Relaxed structures from a DFT study of interstitial As in GeO2 (P42/mnm)

They can include metastable forms and reference structures, such as a clean host or a free molecule. Learned potentials proposed many of the starting structures, and made any amorphous part.

A periodic cell (AsGe78O156, charge +1), relaxed in r2SCAN:
235
Lattice="0 13.235 2.8701 -13.235 0 2.8701 8.8233 4.4117 11.4803" pbc="T T T"
O -5.239 0.86 1.427
O -0.857 0.852 1.435
Ge -2.212 2.213 1.436
O -0.919 5.325 1.435
O -7.378 1.332 2.831
O -3.063 1.351 2.87
O -5.743 3.089 2.87
O -1.356 3.073 2.878
Ge -4.403 4.431 2.867
Ge -0.095 4.484 2.908
O -7.454 5.798 2.887
O -3.077 5.783 2.87
O 1.336 5.769 2.881
O -1.365 7.499 2.872
Ge -0.018 8.836 2.87
O 1.164 1.338 3.103
As -11.133 0.934 4.307
O -9.239 0.953 4.301
Ge -6.58 2.203 4.302
Ge -2.224 2.21 4.319
Ge -10.798 3.159 4.305
O -7.974 3.545 4.305
O -3.548 3.572 4.304
O 0.838 3.594 4.307
O -12.49 3.697 4.307
O -9.807 5.071 4.306
O -5.266 5.291 4.305
O -0.89 5.306 4.339
Ge -2.228 6.646 4.307
Ge 2.215 6.632 4.315
Ge -11.081 6.655 4.308
Ge -6.57 6.663 4.304
O -7.954 7.965 4.304
O -3.567 7.965 4.298
O 0.855 7.974 4.297
O -9.67 9.69 4.31
O -5.265 9.669 4.306
O -0.865 9.69 4.309
Ge -6.587 11.006 4.302
Ge -2.242 10.999 4.306
O 0.628 12.179 4.304
O -3.555 12.365 4.302
Ge 2.174 2.202 4.37
O -5.745 3.089 5.735
O -1.348 3.069 5.745
Ge -4.401 4.428 5.741
O -7.457 5.801 5.721
O -3.07 5.775 5.743
O 1.352 5.767 5.739
O -10.154 7.452 5.721
O -1.355 7.493 5.738
O 3.056 7.505 5.745
Ge -8.81 8.829 5.739
Ge -4.399 8.813 5.743
Ge -0.002 8.824 5.743
O -11.866 10.147 5.727
O -7.448 10.149 5.734
O -3.078 10.149 5.748
O 1.37 10.149 5.746
O -5.737 11.873 5.734
Ge -8.677 13.182 5.716
Ge -4.401 13.226 5.741
O 3.057 3.074 5.764
Ge 0 4.419 5.755
Ge -8.703 4.462 5.813
O -5.75 7.489 5.755
O -10.179 11.925 5.758
O -1.432 11.87 5.757
Ge -0.121 13.169 5.792
O -10.103 3.202 5.963
Ge -6.565 2.212 7.19
Ge -2.207 2.213 7.183
O -7.895 3.583 7.218
O -3.55 3.566 7.177
O 0.856 3.56 7.184
O 5.267 3.557 7.18
O -9.617 5.345 7.204
O -5.275 5.28 7.175
O -0.856 5.278 7.179
O 3.548 5.28 7.179
Ge -6.603 6.636 7.197
Ge -2.198 6.622 7.171
Ge 2.205 6.629 7.175
O -7.963 7.963 7.176
O -3.548 7.957 7.179
O 0.853 7.963 7.172
O -9.671 9.688 7.169
O -5.247 9.665 7.182
O -0.859 9.689 7.174
O 3.567 9.709 7.169
Ge -11.049 11.008 7.172
Ge -6.566 10.984 7.179
Ge -2.231 11.007 7.2
Ge 2.205 11.039 7.169
O -7.889 12.29 7.173
O 0.802 12.321 7.194
O -3.56 12.366 7.187
O -0.952 14.043 7.223
O -5.249 14.092 7.176
O -5.736 3.064 8.622
O -1.343 3.069 8.617
O 3.056 3.075 8.619
Ge -8.82 4.426 8.633
Ge -4.405 4.421 8.61
Ge 0.003 4.416 8.616
Ge 4.404 4.42 8.611
O -7.465 5.772 8.621
O -3.06 5.761 8.6
O 1.35 5.762 8.608
O 5.734 5.777 8.602
O -5.751 7.486 8.623
O -1.342 7.483 8.602
O 3.066 7.488 8.605
Ge -8.816 8.832 8.613
Ge -4.396 8.807 8.618
Ge 0.007 8.83 8.602
Ge 4.413 8.835 8.605
O -7.448 10.151 8.619
O -3.068 10.155 8.628
O 1.361 10.164 8.605
O -10.179 11.928 8.585
O -5.739 11.877 8.623
O -1.361 11.872 8.626
O 3.051 11.914 8.597
Ge -8.679 13.184 8.629
Ge -4.402 13.231 8.621
Ge -0.02 13.223 8.63
Ge 4.397 13.261 8.603
O -7.38 14.568 8.644
O -3.086 14.602 8.626
O 1.332 14.577 8.654
O -3.552 3.551 10.041
O -5.274 5.271 10.039
O -0.853 5.28 10.043
O 3.554 5.273 10.047
Ge -2.2 6.619 10.022
Ge 2.212 6.62 10.036
Ge 6.599 6.621 10.037
O -7.965 7.972 10.047
O -3.545 7.958 10.05
O 0.865 7.966 10.034
O 5.276 7.98 10.04
O -0.852 9.687 10.038
O 3.559 9.698 10.035
Ge 2.206 11.037 10.03
O 5.252 12.395 10.031
O -9.661 14.101 10.008
O 3.544 14.111 10.039
O 0.857 3.559 10.054
Ge -6.618 6.624 10.054
O -5.252 9.674 10.05
Ge -6.587 11.008 10.052
Ge -2.203 11.029 10.058
O -7.945 12.352 10.074
O -3.545 12.372 10.055
O 0.85 12.373 10.053
O -5.244 14.095 10.059
O -0.868 14.095 10.057
Ge 2.196 15.45 10.071
O -3.068 5.747 11.438
Ge -4.427 4.398 11.463
Ge -0.001 4.43 11.478
Ge 4.418 4.407 11.475
O 1.361 5.766 11.478
O 5.762 5.761 11.481
O -5.755 7.476 11.485
O -1.343 7.479 11.458
O 3.094 7.478 11.459
O 7.47 7.483 11.476
Ge -4.403 8.822 11.478
Ge 0.012 8.832 11.455
Ge 4.417 8.841 11.47
O -7.473 10.177 11.478
O -3.051 10.166 11.49
O 1.365 10.178 11.466
O 5.745 10.196 11.469
O -5.752 11.896 11.48
O -1.352 11.904 11.485
O 3.064 11.905 11.463
Ge -4.395 13.232 11.487
Ge -0.003 13.24 11.487
Ge 4.394 13.25 11.468
O -7.472 14.591 11.473
O -3.056 14.585 11.489
O 1.339 14.587 11.495
O 5.746 14.575 11.464
O -5.36 5.218 12.869
O -0.83 5.271 12.945
Ge -2.229 6.607 12.852
Ge 2.262 6.623 12.893
O -3.567 7.998 12.922
O 0.934 7.993 12.871
O 5.276 7.983 12.91
O -5.298 9.715 12.885
O 3.551 9.695 12.91
O -0.788 9.75 12.887
Ge -2.192 11.036 12.915
Ge 2.217 11.05 12.89
Ge -6.643 11.065 12.906
Ge 6.586 11.07 12.909
O -3.545 12.377 12.928
O 0.857 12.373 12.919
O 5.252 12.391 12.904
O -5.269 14.096 12.908
O -0.858 14.091 12.928
O 3.546 14.102 12.907
O 7.957 14.105 12.912
Ge -6.621 15.441 12.908
Ge -2.202 15.444 12.92
Ge 2.202 15.449 12.922
Ge 6.585 15.426 12.892
O 5.258 16.784 12.904
O -3.24 5.742 14.119
O -1.273 7.608 14.129
Ge -4.506 8.895 14.315
Ge 0.124 8.871 14.277
O -3.071 10.175 14.345
O -5.774 11.912 14.341
O 3.071 11.903 14.332
Ge 4.404 13.246 14.34
Ge -4.422 13.253 14.344
O 5.742 14.564 14.341
O -5.774 16.283 14.336
O 7.392 16.281 14.333
Ge 8.703 17.579 14.298
O -1.326 11.858 14.377
Ge 0.009 13.242 14.355
O -3.051 14.573 14.35
O 1.359 14.575 14.351
O -1.35 16.314 14.358
O 3.075 16.294 14.35
O -3.577 12.385 15.784
Ge -2.205 15.449 15.784
O -3.609 16.729 15.766
O 0.884 16.758 15.754

A periodic cell (AsGe78O156, charge +3), relaxed in r2SCAN:
235
Lattice="0 13.235 2.8701 -13.235 0 2.8701 8.8233 4.4117 11.4803" pbc="T T T"
O -5.276 0.866 1.401
O -0.854 0.859 1.434
Ge -2.212 2.194 1.419
O -0.853 5.28 1.432
O -7.548 1.356 2.812
O -1.319 3.089 2.826
O -3.05 1.35 2.896
O -11.884 1.351 2.869
O 1.363 1.354 2.869
O -10.158 3.064 2.867
O -5.814 3.094 2.858
Ge -4.421 4.408 2.867
Ge 0.026 4.441 2.858
O -3.063 5.746 2.884
O -7.475 5.752 2.874
O -5.751 7.46 2.879
O -1.346 7.481 2.862
Ge -4.414 8.816 2.871
Ge 0 8.827 2.868
Ge -6.791 2.241 4.212
O -9.675 0.856 4.304
Ge -11.03 2.214 4.294
Ge 2.211 2.218 4.302
Ge -2.079 2.283 4.263
O -3.547 3.535 4.317
O -12.364 3.563 4.299
O -7.989 3.599 4.323
O 0.876 3.568 4.293
O -5.286 5.231 4.328
O -9.7 5.284 4.29
O -0.844 5.282 4.301
Ge -11.043 6.632 4.298
Ge -6.625 6.625 4.303
Ge -2.181 6.633 4.293
Ge 2.199 6.628 4.3
O -3.553 7.948 4.303
O -7.971 7.958 4.304
O 0.864 7.957 4.295
O -9.697 9.673 4.298
O -5.262 9.682 4.312
O -0.845 9.674 4.301
Ge -6.613 11.032 4.286
Ge -2.194 11.014 4.273
O -3.546 12.369 4.28
O 0.882 12.386 4.294
O -5.633 2.87 5.741
O -10.162 3.067 5.734
O -1.276 3.115 5.74
O 3.076 3.067 5.737
Ge 0.043 4.445 5.74
Ge -8.885 4.462 5.737
Ge -4.335 4.497 5.742
O -11.879 5.767 5.736
O -7.494 5.757 5.73
O -3.037 5.797 5.749
O 1.359 5.77 5.741
O -10.176 7.468 5.736
O -5.748 7.455 5.749
O -1.337 7.485 5.744
O 3.059 7.468 5.74
Ge -8.854 8.803 5.729
Ge -4.399 8.814 5.73
Ge 0.019 8.803 5.721
O -7.508 10.147 5.696
O -2.998 10.112 5.716
O -11.893 10.169 5.734
O 1.336 10.164 5.744
O -10.169 11.87 5.741
O -1.281 11.869 5.693
Ge -8.858 13.214 5.723
Ge -4.422 13.244 5.656
Ge 0.037 13.247 5.723
O -5.776 11.88 5.752
O -3.487 12.239 6.955
O -5.377 14.164 7
Ge -6.721 10.95 7.124
Ge -2.051 10.975 7.087
Ge -2.08 2.283 7.217
O -3.549 3.538 7.169
O -7.989 3.602 7.155
O 0.878 3.567 7.183
O 5.258 3.564 7.179
O -5.292 5.231 7.157
O -9.698 5.284 7.187
O -0.844 5.278 7.184
O 3.547 5.277 7.188
Ge -6.65 6.604 7.162
Ge -2.174 6.632 7.191
Ge 2.217 6.611 7.18
O -7.974 7.96 7.167
O -3.524 8.018 7.206
O 0.875 7.952 7.162
O -0.843 9.63 7.204
O -9.696 9.669 7.171
O -5.292 9.671 7.164
O 3.544 9.666 7.185
Ge -11.039 11.015 7.169
Ge 2.205 11.01 7.177
O -7.958 12.376 7.178
O 0.856 12.367 7.175
O -0.841 14.095 7.169
Ge -6.792 2.244 7.269
O -5.818 3.098 8.626
O 3.072 3.061 8.614
Ge -8.846 4.434 8.629
Ge -4.424 4.409 8.617
Ge 0.032 4.433 8.621
Ge 4.411 4.405 8.614
O -7.488 5.751 8.608
O -3.074 5.769 8.598
O 1.352 5.771 8.613
O 5.756 5.753 8.619
O -5.785 7.439 8.604
O -1.325 7.47 8.621
O 3.057 7.47 8.615
Ge -8.854 8.795 8.611
Ge -4.505 8.759 8.609
Ge 0.062 8.77 8.614
Ge 4.391 8.793 8.624
O -7.528 10.137 8.611
O 1.342 10.161 8.616
O -3.25 10.457 8.609
O -5.82 11.726 8.61
O -10.176 11.87 8.611
O -1.377 11.902 8.609
O 3.056 11.871 8.61
As -4.15 12.238 8.61
Ge -8.851 13.216 8.61
Ge 0.033 13.247 8.61
Ge 4.38 13.212 8.629
Ge -4.656 14.474 8.608
O -7.472 14.587 8.611
O 1.356 14.594 8.608
O -2.908 14.694 8.61
O -1.321 3.089 8.654
O -3.563 3.544 10.037
O -5.274 5.275 10.043
O -0.856 5.274 10.046
O 3.554 5.266 10.039
Ge -2.204 6.609 10.045
Ge 6.624 6.619 10.045
O -7.972 7.956 10.05
O -3.531 8.018 10.011
O -0.846 9.633 10.017
O -7.96 12.375 10.045
O 0.853 12.367 10.043
O -9.677 14.09 10.047
O -0.844 14.095 10.048
O 0.872 3.56 10.05
Ge -6.639 6.598 10.059
Ge 2.218 6.601 10.051
O 0.875 7.952 10.061
O 5.266 7.951 10.052
O -5.294 9.673 10.053
O 3.543 9.668 10.054
Ge -6.72 10.949 10.098
Ge -2.054 10.977 10.131
Ge 2.209 11.015 10.056
O 5.263 12.368 10.052
O 3.527 14.075 10.057
Ge 2.216 15.449 10.05
O -5.379 14.167 10.218
O -3.489 12.243 10.264
Ge -4.411 4.415 11.479
Ge -0.007 4.402 11.478
Ge 4.42 4.405 11.452
O 5.761 5.75 11.474
O -3.079 5.776 11.468
O 1.342 5.756 11.474
O -5.754 7.474 11.471
O -1.353 7.48 11.476
O 3.067 7.475 11.474
O 7.47 7.48 11.48
Ge -4.403 8.814 11.489
Ge 0.013 8.799 11.495
Ge 4.417 8.819 11.486
O -7.507 10.146 11.527
O -3.006 10.117 11.501
O 1.331 10.167 11.482
O 5.763 10.159 11.487
O -5.78 11.882 11.469
O -1.288 11.873 11.525
O 3.059 11.878 11.484
O 7.471 11.892 11.49
Ge 0.035 13.246 11.495
Ge 4.404 13.228 11.489
O -7.552 14.596 11.54
O -3.055 14.588 11.454
O 1.348 14.593 11.48
O 5.748 14.582 11.492
Ge -4.428 13.248 11.564
O -5.266 5.275 12.913
O -0.885 5.253 12.901
Ge -2.208 6.615 12.912
Ge 2.197 6.627 12.884
O 5.26 7.946 12.927
O -3.559 7.954 12.92
O 0.854 7.964 12.919
O -5.263 9.69 12.909
O -0.857 9.684 12.909
O 3.555 9.682 12.916
Ge -6.615 11.033 12.937
Ge -2.207 11.022 12.942
Ge 2.207 11.024 12.919
Ge 6.609 11.022 12.92
O -3.557 12.375 12.942
O 0.878 12.386 12.928
O 5.264 12.366 12.919
O -5.287 14.105 12.947
O -0.861 14.092 12.912
O 3.547 14.084 12.921
O 7.961 14.097 12.923
Ge -2.215 15.429 12.929
Ge 2.211 15.441 12.917
Ge 6.617 15.439 12.917
O 5.274 16.782 12.909
Ge -6.635 15.459 12.952
Ge -4.406 4.415 14.344
Ge -4.418 8.821 14.349
Ge -0.02 8.848 14.334
O 1.348 14.584 14.348
O 5.759 14.572 14.344
O -1.352 16.291 14.347
O 3.074 16.299 14.347
O 7.483 16.299 14.343
O -3.07 10.17 14.355
O -1.348 11.89 14.353
Ge -4.422 13.236 14.378
Ge 0.001 13.24 14.351
O -3.077 14.578 14.352
O -5.761 16.308 14.361
O -3.556 12.379 15.793
Ge -2.212 15.438 15.781
O -3.548 16.794 15.78
O 0.855 16.783 15.783

A periodic cell (AsGe78O156, charge +5), relaxed in r2SCAN:
235
Lattice="0 13.235 2.8701 -13.235 0 2.8701 8.8233 4.4117 11.4803" pbc="T T T"
O -0.891 0.756 1.437
O -5.313 0.896 1.439
Ge -2.277 2.344 1.443
O -0.838 5.296 1.477
O -3.02 1.266 2.823
Ge 0.195 8.821 2.839
O -11.845 1.393 2.883
O -7.478 1.36 2.87
O 1.392 1.39 2.858
O -5.781 3.069 2.875
O -1.334 3.054 2.863
Ge -4.474 4.406 2.883
Ge 0.078 4.38 2.857
O -3.058 5.738 2.862
O -3.097 10.001 2.908
O -1.447 7.609 2.982
O -9.67 0.877 4.312
Ge -6.649 2.224 4.316
Ge -2.181 2.182 4.305
Ge 2.251 2.213 4.337
Ge -10.955 2.25 4.304
O -12.361 3.542 4.29
O -3.551 3.546 4.283
O 0.884 3.526 4.308
O -7.967 3.562 4.299
O -0.77 5.234 4.3
O -9.653 5.27 4.311
O -5.262 5.298 4.315
Ge -2.136 6.375 4.296
Ge -10.988 6.588 4.3
Ge -6.678 6.576 4.327
Ge 2.269 6.57 4.315
O 0.911 7.922 4.306
O -7.961 7.952 4.298
O -3.65 7.96 4.266
Ge -2.286 9.186 4.345
O -9.653 9.673 4.308
O -5.318 9.657 4.254
O -0.639 9.763 4.298
Ge -6.716 11.065 4.299
O -3.728 12.332 4.306
O 0.906 12.387 4.304
Ge -2.015 12.546 4.308
O -1.478 7.648 5.589
O -5.77 3.065 5.74
O -1.342 3.069 5.729
Ge -4.433 4.371 5.743
O -11.852 5.743 5.742
O 1.378 5.737 5.744
O -3.061 5.752 5.73
O -10.161 7.47 5.741
O -5.81 7.454 5.739
Ge -8.811 8.797 5.747
O -3.094 10.045 5.713
O -11.805 10.186 5.738
O -7.467 10.152 5.741
O 1.432 10.191 5.739
O -10.148 11.914 5.726
O -5.8 11.874 5.729
Ge -8.827 13.276 5.736
O -10.152 3.08 5.757
O 3.076 3.068 5.77
Ge -8.803 4.394 5.755
Ge 0.053 4.371 5.76
O -7.475 5.734 5.764
O 3.078 7.468 5.753
Ge -4.615 8.817 5.822
Ge 0.205 8.827 5.769
O -1.282 11.927 5.782
Ge -4.555 13.268 5.778
Ge 0.211 13.253 5.824
O -0.853 5.33 7.121
O -0.827 9.69 7.108
O -3.581 12.343 7.117
Ge -6.604 2.194 7.193
O -7.951 3.534 7.192
O -3.553 3.544 7.162
O 5.284 3.52 7.206
O 0.859 3.552 7.201
O 3.585 5.248 7.196
O -9.647 5.251 7.192
O -5.258 5.271 7.169
Ge -6.63 6.58 7.215
Ge -2.253 6.635 7.179
Ge 2.251 6.578 7.185
O -7.953 7.944 7.185
O -3.628 7.942 7.16
O 0.86 7.923 7.189
O -9.644 9.673 7.181
O -5.317 9.71 7.219
O 3.585 9.666 7.186
Ge -10.927 11.042 7.173
Ge -2.215 11.004 7.161
Ge 2.288 11.018 7.198
Ge -6.669 11.053 7.198
O -7.973 12.395 7.168
O 0.927 12.36 7.223
O -5.283 14.117 7.206
O -0.795 14.102 7.163
O -5.751 3.059 8.622
O -1.357 3.085 8.593
Ge -8.795 4.386 8.632
Ge -4.41 4.399 8.607
Ge -0.031 4.449 8.594
Ge 4.435 4.383 8.624
O -7.464 5.733 8.643
O -3.07 5.758 8.6
O 1.344 5.763 8.605
O -5.766 7.469 8.624
O -1.384 7.514 8.572
O 3.069 7.478 8.614
Ge -8.795 8.802 8.627
Ge -4.426 8.814 8.642
Ge -0.01 8.84 8.601
Ge 4.438 8.805 8.626
O -7.484 10.176 8.629
O -3.064 10.151 8.582
O 1.362 10.163 8.593
O -10.14 11.91 8.62
O -5.766 11.895 8.61
O -1.358 11.887 8.577
O 3.096 11.888 8.629
Ge -4.404 13.215 8.618
Ge 0.003 13.233 8.632
Ge 4.434 13.239 8.614
Ge -8.799 13.252 8.622
O -7.473 14.589 8.62
O -3.044 14.556 8.585
O 1.362 14.582 8.622
O 5.791 5.719 8.651
O -3.551 3.547 10.042
O 0.826 3.592 10.035
O -5.265 5.264 10.046
O -0.874 5.307 10.025
O 3.546 5.293 10.019
Ge -2.224 6.632 10.033
Ge 2.175 6.653 10.034
O 0.831 7.974 10.03
O -0.865 9.701 10.022
O 3.559 9.687 10.039
Ge -2.211 11.032 10.034
Ge 2.202 11.031 10.032
O -3.553 12.364 10.039
O 0.854 12.369 10.049
O -5.255 14.093 10.045
O -0.857 14.096 10.043
Ge -2.204 15.437 10.039
Ge -6.606 6.606 10.072
Ge 6.641 6.602 10.061
O -7.95 7.941 10.067
O 5.274 7.939 10.085
O -3.563 7.965 10.053
O -5.272 9.686 10.058
Ge -6.615 11.033 10.062
O -7.953 12.382 10.054
O 5.281 12.37 10.057
O -9.67 14.098 10.055
O 3.566 14.097 10.053
Ge 2.211 15.432 10.061
Ge 4.408 13.221 11.449
Ge -4.404 4.415 11.459
Ge -0.031 4.455 11.466
Ge 4.271 4.454 11.451
O 5.809 5.669 11.543
O -3.06 5.768 11.478
O 1.339 5.773 11.468
O -5.754 7.471 11.505
O -1.357 7.504 11.458
O 3.049 7.49 11.477
O 7.483 7.469 11.51
Ge -4.415 8.833 11.493
Ge -0.022 8.842 11.464
Ge 4.378 8.849 11.47
O -7.464 10.162 11.499
O -3.065 10.168 11.475
O 1.345 10.161 11.455
O 5.754 10.18 11.504
O -5.756 11.891 11.495
O -1.356 11.892 11.471
O 3.055 11.894 11.482
O 7.446 11.921 11.524
Ge -4.408 13.233 11.483
Ge -0.014 13.228 11.48
O 5.767 14.548 11.525
O -7.46 14.573 11.5
O -3.06 14.577 11.473
O 1.349 14.573 11.488
O 3.07 16.283 11.508
O -5.212 5.272 12.937
O -0.869 5.302 12.91
Ge -2.195 6.661 12.888
Ge 2.159 6.657 12.906
O -3.562 7.969 12.925
O 0.845 7.988 12.904
O 5.213 7.988 12.922
O -5.271 9.691 12.941
O -0.852 9.704 12.908
O 3.545 9.709 12.925
Ge -6.613 11.03 12.925
Ge -2.212 11.035 12.905
Ge 2.166 11.011 12.878
Ge 6.617 11.026 12.92
O -3.566 12.368 12.924
O 0.86 12.37 12.914
O -5.264 14.097 12.931
O -0.857 14.093 12.91
O 3.529 14.103 12.935
Ge -6.601 15.432 12.932
Ge -2.203 15.44 12.9
Ge 6.624 15.417 12.93
Ge 2.116 15.496 12.91
O 5.176 12.356 12.97
O 8 14.097 12.975
O 5.248 16.741 12.991
Ge -4.199 4.433 14.269
O -1.335 7.502 14.335
Ge -0.005 8.838 14.34
O 1.363 10.172 14.342
O -1.347 11.885 14.347
Ge -4.404 13.248 14.348
Ge -0.016 13.22 14.341
As 4.23 13.22 14.284
O 1.328 14.581 14.341
O -1.327 16.303 14.325
O 7.537 16.322 14.318
Ge -4.394 8.85 14.355
O -3.048 10.166 14.354
O 3.043 11.902 14.354
O -3.044 14.572 14.356
O -5.759 16.29 14.386
O 3.01 16.306 14.355
O -3.492 16.769 15.74
O -3.545 12.334 15.768
Ge -2.136 15.433 15.756
O 0.828 16.821 15.776

A periodic cell (AsGe78O156, charge +2, atomic moments summing to 0.8 μB), relaxed in r2SCAN:
235
Lattice="0 13.235 2.8701 -13.235 0 2.8701 8.8233 4.4117 11.4803" pbc="T T T"
O -5.252 0.848 1.435
O -0.841 0.861 1.435
Ge -2.226 2.21 1.437
O -0.929 5.327 1.436
O -7.43 1.335 2.85
O -3.063 1.341 2.871
O -5.757 3.074 2.868
O -1.363 3.068 2.877
Ge -4.413 4.425 2.866
Ge -0.119 4.486 2.91
O -7.455 5.8 2.887
O -3.083 5.777 2.873
O 1.337 5.754 2.872
O -1.37 7.494 2.874
Ge -0.031 8.838 2.876
O 1.225 1.275 3.098
O -9.405 0.853 4.3
As -11.199 1.147 4.305
Ge -6.584 2.19 4.302
Ge -2.232 2.207 4.32
Ge -10.775 3.374 4.304
O -7.977 3.546 4.305
O -3.559 3.562 4.302
O 0.837 3.574 4.292
O -12.518 3.679 4.308
O -9.815 5.065 4.306
O -5.275 5.279 4.306
O -0.893 5.301 4.343
Ge -2.237 6.644 4.308
Ge 2.214 6.622 4.313
Ge -11.106 6.688 4.309
Ge -6.567 6.663 4.304
O -7.954 7.962 4.303
O -3.571 7.967 4.3
O 0.855 7.968 4.292
O -9.681 9.681 4.314
O -5.267 9.668 4.309
O -0.869 9.69 4.312
Ge -6.591 11.002 4.302
Ge -2.26 10.986 4.307
O 0.777 12.331 4.303
O -3.556 12.363 4.304
Ge 2.196 2.211 4.386
O -5.759 3.074 5.736
O -1.351 3.062 5.741
Ge -4.408 4.419 5.742
O -7.458 5.803 5.721
O -3.078 5.769 5.74
O 1.354 5.755 5.734
O -10.155 7.444 5.72
O -1.359 7.487 5.736
O 3.057 7.494 5.742
Ge -8.806 8.822 5.737
Ge -4.404 8.811 5.748
Ge -0.004 8.816 5.738
O -11.887 10.166 5.737
O -7.458 10.154 5.736
O 1.352 10.167 5.733
O -5.743 11.87 5.736
O -1.41 11.851 5.741
Ge -8.702 13.162 5.702
Ge -4.405 13.217 5.744
O 3.062 3.077 5.773
Ge 0 4.408 5.753
Ge -8.668 4.451 5.833
O -5.75 7.485 5.755
O -3.082 10.148 5.753
O -10.187 11.924 5.752
Ge -0.133 13.158 5.798
O -10.082 3.178 5.952
Ge -6.573 2.191 7.187
O -7.889 3.574 7.233
O -3.555 3.557 7.173
O 0.855 3.552 7.182
O 5.268 3.555 7.185
O -9.617 5.329 7.2
O -5.281 5.271 7.174
O -0.857 5.271 7.174
O 3.549 5.278 7.185
Ge -6.599 6.635 7.201
Ge -2.202 6.615 7.167
Ge 2.203 6.622 7.175
O -7.963 7.958 7.175
O -3.55 7.954 7.179
O 0.855 7.962 7.166
O -9.669 9.676 7.169
O -5.255 9.663 7.184
O -0.858 9.683 7.17
O 3.558 9.7 7.163
Ge -11.02 10.99 7.17
Ge -6.575 10.988 7.18
Ge -2.227 10.999 7.201
Ge 2.198 11.03 7.171
O -7.901 12.309 7.173
O 0.794 12.315 7.195
O -3.553 12.361 7.183
O -5.257 14.081 7.177
O -0.933 14.056 7.214
O -5.738 3.053 8.618
O -1.347 3.062 8.614
O 3.057 3.07 8.622
Ge -8.816 4.429 8.643
Ge -4.409 4.411 8.607
Ge -0.001 4.411 8.611
Ge 4.405 4.414 8.616
O -7.466 5.771 8.622
O -3.064 5.754 8.596
O 1.347 5.758 8.606
O 5.739 5.769 8.606
O -5.751 7.482 8.626
O -1.343 7.476 8.596
O 3.063 7.482 8.604
Ge -8.813 8.82 8.616
Ge -4.397 8.805 8.619
Ge 0.005 8.822 8.599
Ge 4.406 8.831 8.605
O -7.458 10.154 8.617
O -3.068 10.152 8.628
O 1.357 10.159 8.604
O -10.189 11.928 8.588
O -5.744 11.872 8.621
O -1.365 11.873 8.623
O 3.048 11.908 8.595
Ge -8.704 13.163 8.643
Ge -4.402 13.219 8.619
Ge -0.019 13.219 8.633
Ge 4.396 13.253 8.61
O -7.433 14.571 8.624
O -3.086 14.59 8.624
O 1.334 14.577 8.648
O -3.553 3.547 10.04
O 0.853 3.552 10.048
O -5.274 5.267 10.038
O -0.858 5.274 10.039
O 3.554 5.267 10.049
Ge -2.202 6.612 10.014
Ge 2.211 6.615 10.036
Ge 6.591 6.62 10.039
O -7.964 7.968 10.05
O -3.545 7.952 10.049
O 0.865 7.963 10.031
O 5.271 7.975 10.042
O -0.854 9.685 10.032
O 3.552 9.691 10.036
Ge 2.205 11.033 10.029
O 5.248 12.391 10.037
O -9.663 14.098 10.018
O 3.54 14.107 10.041
Ge -6.617 6.62 10.057
O -5.253 9.668 10.052
Ge -6.588 11 10.054
Ge -2.206 11.023 10.058
O -7.945 12.348 10.079
O -3.55 12.363 10.056
O 0.85 12.371 10.053
O -5.256 14.081 10.051
O -0.869 14.09 10.056
Ge -2.21 15.441 10.052
Ge 2.195 15.444 10.077
O -3.066 5.747 11.443
O -1.339 7.481 11.447
Ge 0.015 8.836 11.444
Ge -4.427 4.395 11.458
Ge -0.004 4.421 11.468
Ge 4.411 4.402 11.477
O 1.357 5.755 11.476
O 5.761 5.752 11.484
O -5.754 7.47 11.488
O 3.092 7.465 11.463
O 7.463 7.479 11.479
Ge -4.401 8.811 11.478
Ge 4.408 8.835 11.471
O -7.479 10.172 11.478
O -3.049 10.154 11.494
O 1.362 10.179 11.466
O 5.74 10.19 11.47
O -5.756 11.889 11.482
O -1.354 11.895 11.486
O 3.062 11.903 11.462
Ge -4.4 13.225 11.486
Ge -0.007 13.235 11.488
Ge 4.391 13.25 11.471
O -7.477 14.583 11.475
O -3.063 14.578 11.486
O 1.337 14.581 11.496
O 5.743 14.574 11.464
Ge -2.208 6.617 12.834
O -5.342 5.231 12.878
O -0.832 5.268 12.933
Ge 2.251 6.604 12.894
O -3.568 7.978 12.937
O 0.939 7.984 12.855
O 5.267 7.977 12.913
O -5.299 9.709 12.88
O -0.789 9.735 12.891
O 3.543 9.69 12.911
Ge -2.194 11.029 12.916
Ge -6.651 11.062 12.906
Ge 2.218 11.053 12.888
Ge 6.573 11.07 12.91
O -3.551 12.368 12.931
O 0.853 12.369 12.92
O 5.247 12.391 12.906
O -5.274 14.092 12.905
O -0.864 14.084 12.928
O 3.541 14.1 12.91
O 7.949 14.102 12.914
Ge -6.623 15.44 12.907
Ge -2.207 15.438 12.917
Ge 2.198 15.445 12.923
Ge 6.584 15.423 12.892
O 5.266 16.783 12.912
O -3.177 5.678 14.121
O -1.252 7.584 14.139
Ge -4.529 8.898 14.314
Ge 0.158 8.86 14.257
O -5.779 11.906 14.342
O 3.07 11.9 14.334
Ge 4.398 13.244 14.342
Ge -4.435 13.254 14.339
O -3.059 14.567 14.349
O 5.738 14.564 14.339
O -5.776 16.284 14.339
Ge 8.691 17.568 14.291
O -3.071 10.16 14.356
O -1.33 11.851 14.38
Ge 0.005 13.241 14.355
O 1.354 14.571 14.353
O -1.355 16.307 14.358
O 3.073 16.289 14.351
O 7.414 16.261 14.352
O 0.883 16.755 15.748
O -3.59 12.397 15.787
Ge -2.215 15.442 15.78
O -3.617 16.724 15.763
